Computed properties of BaPbHgO2I2 (Cm)

This crystal was built from BaPbHgO2Br2 (Cm) by replacing Br by I.

Method
We optimised the atoms and lattice with plane-wave r2SCAN in our DFT code, keeping the symmetry. We then ran G0W0@r2SCAN (VASP) on the result. For comparison we relaxed it with PBEsol (our DFT code).

Computing times, on virtual CPUs of a shared AMD EPYC server
Method | k-points | One run
r2SCAN (our DFT code) | 7×7×4 | 2.2 min on 1 CPU
PBEsol (our DFT code) | 7×7×4 | 89 s on 1 CPU
TPSS (VASP) | 7×7×4 | not given
HLE17 (VASP) | 7×7×4 | not given
HSE06 (our DFT code) | 5×5×3 | 86 s on 2 CPUs
DD-r2SCANH (our DFT code) | 4×4×2 | 1.9 min on 1 CPU
G0W0@r2SCAN (VASP) | 4×4×2 | not given
evGW@r2SCAN (VASP) | 4×4×2 | not given
One run is the wall time to compute the 7-atom cell from scratch, at fixed geometry with those k-points, plus any analysis of its bands, orbitals and charges, which differs between methods. One run of DD-r2SCANH (our DFT code) leaves out the run for its permittivity. Semilocal runs correct the energies, forces and stresses of HSE06 (our DFT code) for a coarse k-mesh, and a single run's time leaves them out.

The G0W0@r2SCAN gap is rough, as its basis and k-mesh aren't fully converged. Spin-orbit coupling is left out of the properties listed below, though the crystal holds Hg, I and Pb. The formation energy's elemental references include the I2 molecule.

Properties
Property | r2SCAN | G0W0@r2SCAN | PBEsol
Band gap (eV) | 2.80 | 3.81 | 2.39
Formation energy (eV/atom) | −1.526 | n/a | −1.412
Volume per atom (Å³) | 28.16 | n/a | 26.69
Mean static permittivity | n/a | n/a | 17.5
Bulk modulus (GPa) | 29 | n/a | 32
Harmonic-mean electron mass (m_e) | 0.824 | n/a | n/a

In r2SCAN the gap is indirect. evGW@r2SCAN tends to overestimate gaps. The self-consistent evGW@r2SCAN in the program VASP gives a band gap of 4.16 eV.

Stability
At 0 K, PBEsol finds no imaginary vibration at the zone centre.

Structure
data_BaPbHgO2I2
_symmetry_space_group_name_H-M 'Cm'
_symmetry_Int_Tables_number 8
_cell_length_a 12.321
_cell_length_b 4.289
_cell_length_c 8.893
_cell_angle_alpha 90
_cell_angle_beta 123
_cell_angle_gamma 90
loop_
_atom_site_label
_atom_site_fract_x
_atom_site_fract_y
_atom_site_fract_z
O1 0.3609 0 0.7854
O2 0.9926 0 0.6725
I1 0.6082 0 0.3802
I2 0.7537 0 0.0761
Ba1 0.9901 0 0.9704
Hg1 0.175 0 0.7248
Pb1 0.3793 0 0.5413